Relaxed structures: VPd3

Biaxial strain was applied to VPd3 in the (001) plane. Positive strain is tensile. The atoms and the rest of the lattice relaxed, so that the only stress is the imposed one.

VPd3 (Fmmm), spin-polarized, relaxed in PBEsol (VASP):
{"group": "Fmmm", "cell": {"a": 5.392, "b": 5.398, "c": 7.717}, "sites": [["Pd", "4b", 0, 0, 0.5], ["Pd", "8f", 0.25, 0.25, 0.25], ["V", "4a", 0, 0, 0]]}

VPd3 (Fmmm), -1% biaxial strain in the (001) plane, spin-polarized, relaxed in PBEsol (VASP):
{"group": "Fmmm", "cell": {"a": 5.338, "b": 5.345, "c": 7.811}, "sites": [["Pd", "4b", 0, 0, 0.5], ["Pd", "8f", 0.25, 0.25, 0.25], ["V", "4a", 0, 0, 0]]}

VPd3 (Fmmm), +1% biaxial strain in the (001) plane, spin-polarized, relaxed in PBEsol (VASP):
{"group": "Fmmm", "cell": {"a": 5.446, "b": 5.453, "c": 7.628}, "sites": [["Pd", "4b", 0, 0, 0.5], ["Pd", "8f", 0.25, 0.25, 0.25], ["V", "4a", 0, 0, 0]]}

VPd3 (Fmmm), +2% biaxial strain in the (001) plane, spin-polarized, relaxed in PBEsol (VASP):
{"group": "Fmmm", "cell": {"a": 5.5, "b": 5.507, "c": 7.543}, "sites": [["Pd", "4b", 0, 0, 0.5], ["Pd", "8f", 0.25, 0.25, 0.25], ["V", "4a", 0, 0, 0]]}

VPd3 (Fmmm), +2% biaxial strain in the (001) plane, other dimensions held, spin-polarized, relaxed in PBEsol (VASP):
{"group": "Fmmm", "cell": {"a": 5.5, "b": 5.507, "c": 7.717}, "sites": [["Pd", "4b", 0, 0, 0.5], ["Pd", "8f", 0.25, 0.25, 0.25], ["V", "4a", 0, 0, 0]]}
